Relaxed structures: Ti4Si3Ge

The Ge and Si atoms of Ti4Si3Ge were arranged in different patterns on the sites that they share. All patterns used one cell of 16 atoms with 8 of these sites, and the atoms and the lattice relaxed.

Ti4Si3Ge (Cmmm), relaxed in PBE (VASP):
{"group": "Cmmm", "cell": {"a": 7.617, "b": 8.655, "c": 3.644}, "sites": [["Ge", "2c", 0, 0.5, 0.5], ["Si", "2d", 0, 0, 0.5], ["Si", "4i", 0, 0.2357, 0], ["Ti", "4f", 0.25, 0.25, 0.5], ["Ti", "4g", 0.2495, 0, 0]]}

Ti4Si3Ge (Pmmm), relaxed in PBE (VASP):
{"group": "Pmmm", "cell": {"a": 3.81, "b": 4.311, "c": 7.309}, "sites": [["Ge", "1b", 0.5, 0, 0], ["Si", "1d", 0.5, 0, 0.5], ["Si", "2t", 0.5, 0.5, 0.2542], ["Ti", "1e", 0, 0.5, 0], ["Ti", "1g", 0, 0.5, 0.5], ["Ti", "2q", 0, 0, 0.2552]]}
